Relaxed structures: Rh5Cu

Films of Rh5Cu with (110) faces were cut to different thicknesses. Each has the bulk's composition, and bare surfaces. Indices refer to the conventional cell of the ordered crystal (P4/mmm). On the cubic axes of the simpler crystal in which Cu and Rh aren't told apart, (110) is of the type {100}. The in-plane lattice was held at the bulk's, and all atoms relaxed.

Rh5Cu (P4/mmm), relaxed in r2SCAN+rVV10+SOC:
{"group": "P4/mmm", "cell": {"a": 2.682, "c": 11.075}, "sites": [["Cu", "1d", 0.5, 0.5, 0.5], ["Rh", "1a", 0, 0, 0], ["Rh", "2g", 0, 0, 0.3388], ["Rh", "2h", 0.5, 0.5, 0.1718]]}

The (110) surface of Rh5Cu (P4/mmm), 3.8 Å film, relaxed in r2SCAN:
12
Lattice="11.1174 0 0 0 3.8039 0 0 0 14.8914" pbc="T T F"
Cu 5.559 0 6.514
Rh 3.794 1.902 6.55
Rh 7.323 1.902 6.55
Rh 1.925 0 6.6
Rh 9.192 0 6.6
Rh 0 1.902 6.576
Rh 0 0 8.315
Rh 3.794 0 8.342
Rh 7.323 0 8.342
Rh 1.925 1.902 8.291
Rh 9.192 1.902 8.291
Cu 5.559 1.902 8.378

The (110) surface of Rh5Cu (P4/mmm), 3.8 Å film, relaxed in PBEsol:
12
Lattice="11.0708 0 0 0 3.7828 0 0 0 14.8914" pbc="T T F"
Cu 5.535 0 6.526
Rh 1.907 0 6.594
Rh 9.164 0 6.594
Rh 0 1.891 6.579
Rh 3.766 1.891 6.557
Rh 7.305 1.891 6.557
Rh 0 0 8.313
Rh 3.766 0 8.335
Rh 7.305 0 8.335
Rh 1.907 1.891 8.297
Rh 9.164 1.891 8.297
Cu 5.535 1.891 8.366

The (110) surface of Rh5Cu (P4/mmm), 3.8 Å film, relaxed in r2SCAN+rVV10+SOC:
12
Lattice="11.0745 0 0 0 3.7925 0 0 0 14.8914" pbc="T T F"
Cu 5.537 0 6.508
Rh 3.785 1.896 6.549
Rh 7.29 1.896 6.549
Rh 1.919 0 6.598
Rh 9.155 0 6.598
Rh 0 1.896 6.575
Rh 0 0 8.316
Rh 3.785 0 8.343
Rh 7.29 0 8.343
Rh 1.919 1.896 8.294
Rh 9.155 1.896 8.294
Cu 5.537 1.896 8.384

The (110) surface of Rh5Cu (P4/mmm), 5.7 Å film, relaxed in r2SCAN:
18
Lattice="11.1174 0 0 0 3.8039 0 0 0 16.7828" pbc="T T F"
Rh 3.772 1.902 6.538
Rh 7.346 1.902 6.538
Rh 1.886 0 6.57
Cu 5.559 0 6.581
Rh 9.232 0 6.57
Rh 0 1.902 6.583
Rh 0 0 8.391
Rh 3.759 0 8.391
Rh 7.358 0 8.391
Rh 1.909 1.902 8.391
Cu 5.559 1.902 8.391
Rh 9.208 1.902 8.391
Rh 1.886 0 10.213
Cu 5.559 0 10.202
Rh 9.232 0 10.213
Rh 0 1.902 10.2
Rh 3.772 1.902 10.245
Rh 7.346 1.902 10.245

The (110) surface of Rh5Cu (P4/mmm), 5.7 Å film, relaxed in PBEsol:
18
Lattice="11.0708 0 0 0 3.7828 0 0 0 16.7828" pbc="T T F"
Rh 1.878 0 6.577
Cu 5.535 0 6.58
Rh 9.193 0 6.577
Rh 0 1.891 6.587
Rh 3.752 1.891 6.55
Rh 7.319 1.891 6.55
Rh 0 0 8.391
Rh 3.74 0 8.391
Rh 7.331 0 8.391
Rh 1.895 1.891 8.391
Cu 5.535 1.891 8.391
Rh 9.176 1.891 8.391
Rh 1.878 0 10.206
Cu 5.535 0 10.203
Rh 9.193 0 10.206
Rh 0 1.891 10.196
Rh 3.752 1.891 10.233
Rh 7.319 1.891 10.233

The (110) surface of Rh5Cu (P4/mmm), 5.7 Å film, relaxed in r2SCAN+rVV10+SOC:
18
Lattice="11.0745 0 0 0 3.7925 0 0 0 16.7828" pbc="T T F"
Rh 3.762 1.896 6.538
Rh 7.312 1.896 6.538
Rh 1.881 0 6.57
Cu 5.537 0 6.575
Rh 9.193 0 6.57
Rh 0 1.896 6.581
Rh 0 0 8.391
Rh 3.749 0 8.391
Rh 7.325 0 8.391
Rh 1.902 1.896 8.391
Cu 5.537 1.896 8.391
Rh 9.173 1.896 8.391
Rh 1.881 0 10.212
Cu 5.537 0 10.208
Rh 9.193 0 10.212
Rh 0 1.896 10.202
Rh 3.762 1.896 10.245
Rh 7.312 1.896 10.245

The (110) surface of Rh5Cu (P4/mmm), 7.6 Å film, relaxed in r2SCAN+rVV10+SOC:
24
Lattice="11.0745 0 0 0 3.7925 0 0 0 18.6742" pbc="T T F"
Cu 5.537 0 6.548
Rh 3.779 1.896 6.532
Rh 7.295 1.896 6.532
Rh 1.901 0 6.565
Rh 9.173 0 6.565
Rh 0 1.896 6.568
Rh 0 0 8.387
Rh 3.736 0 8.38
Rh 7.339 0 8.38
Rh 1.89 1.896 8.382
Cu 5.537 1.896 8.408
Rh 9.185 1.896 8.382
Rh 1.89 0 10.292
Cu 5.537 0 10.267
Rh 9.185 0 10.292
Rh 0 1.896 10.287
Rh 3.736 1.896 10.294
Rh 7.339 1.896 10.294
Rh 0 0 12.107
Rh 3.779 0 12.142
Rh 7.295 0 12.142
Rh 1.901 1.896 12.109
Cu 5.537 1.896 12.127
Rh 9.173 1.896 12.109
